Computed properties of TaPtTe4 (P2/m)

This crystal was built from TaPtSe4 (P2/m; itself made from PtSe2 by substitution) by replacing Se by Te.

We optimised the atoms and lattice with plane-wave PBE+D3(BJ) in VASP, keeping the symmetry.

Computing times, on virtual CPUs of a shared server
Method | k-points | One run
PBE+D3(BJ) (VASP) | 7×10×6 | 2.8 min on 2 CPUs
One run is the wall time to compute the 6-atom cell from scratch, at fixed geometry with those k-points, plus any analysis of its bands, orbitals and charges, which differs between methods.

A machine-learned potential finds that this structure, once disturbed, distorts and gains at least 100 meV per atom. The density of states is a broadened average over interpolated bands, and can be 20% or more from the value at the Fermi level itself.

{"space_group": "P2/m (No. 10)", "abc_angstrom": [5.82, 3.843, 6.978], "angles": [90, 91.19, 90], "sites": [["Te", "2n", 0.7212, 0.5, 0.1692], ["Te", "2m", 0.255, 0, 0.3386], ["Ta", "1a", 0, 0, 0], ["Pt", "1f", 0, 0.5, 0.5]]}

Property | PBE+D3(BJ)
Formation energy (eV/atom) | −0.206
Volume per atom (Å³) | 26.00
Density of states at E_F (states/eV per atom) | 0.60

It has no band gap in PBE+D3(BJ), and the states at the Fermi level are mainly Ta d and Te p. Local-orbital rev-vdW-DF2 in the program CP2K disagrees on the volume per atom, giving 28.48 Å³.